Relaxed structures: Hf2GeSiO8

Shear strain was applied to Hf2GeSiO8 between [110] and [001]. The strain is the decrease of the right angle between them, in hundredths of a radian. Only the atoms relaxed in the strained cells.

Hf2GeSiO8 (I-4m2), +1.5% shear strain between [110] and [001], relaxed in PBEsol:
{"group": "C2", "cell": {"a": 6.105, "b": 9.38, "c": 5.558, "beta": 122.45}, "sites": [["Ge", "2a", 0, 0.5017, 0], ["Hf", "2a", 0, 0.9996, 0], ["Hf", "2b", 0, 0.2502, 0.5], ["O", "4c", 0.0878, 0.8412, 0.3155], ["O", "4c", 0.1031, 0.4059, 0.8107], ["O", "4c", 0.208, 0.0948, 0.8114], ["O", "4c", 0.229, 0.1579, 0.3179], ["Si", "2b", 0, 0.7489, 0.5]]}

Hf2GeSiO8 (I-4m2), +3% shear strain between [110] and [001], relaxed in PBEsol:
{"group": "C2", "cell": {"a": 6.106, "b": 9.38, "c": 5.519, "beta": 121.85}, "sites": [["Ge", "2a", 0, 0.5033, 0], ["Hf", "2a", 0, 0.9992, 0], ["Hf", "2b", 0, 0.2503, 0.5], ["O", "4c", 0.0871, 0.8407, 0.3141], ["O", "4c", 0.1029, 0.4062, 0.8102], ["O", "4c", 0.2082, 0.0951, 0.8117], ["O", "4c", 0.2296, 0.1575, 0.3191], ["Si", "2b", 0, 0.7479, 0.5]]}

Hf2GeSiO8 (I-4m2), +4.5% shear strain between [110] and [001], relaxed in PBEsol:
{"group": "C2", "cell": {"a": 6.107, "b": 9.38, "c": 5.481, "beta": 121.24}, "sites": [["Ge", "2a", 0, 0.505, 0], ["Hf", "2a", 0, 0.9988, 0], ["Hf", "2b", 0, 0.2505, 0.5], ["O", "4c", 0.0864, 0.8402, 0.3127], ["O", "4c", 0.1026, 0.4066, 0.8098], ["O", "4c", 0.2084, 0.0954, 0.8119], ["O", "4c", 0.2302, 0.1572, 0.3201], ["Si", "2b", 0, 0.7468, 0.5]]}
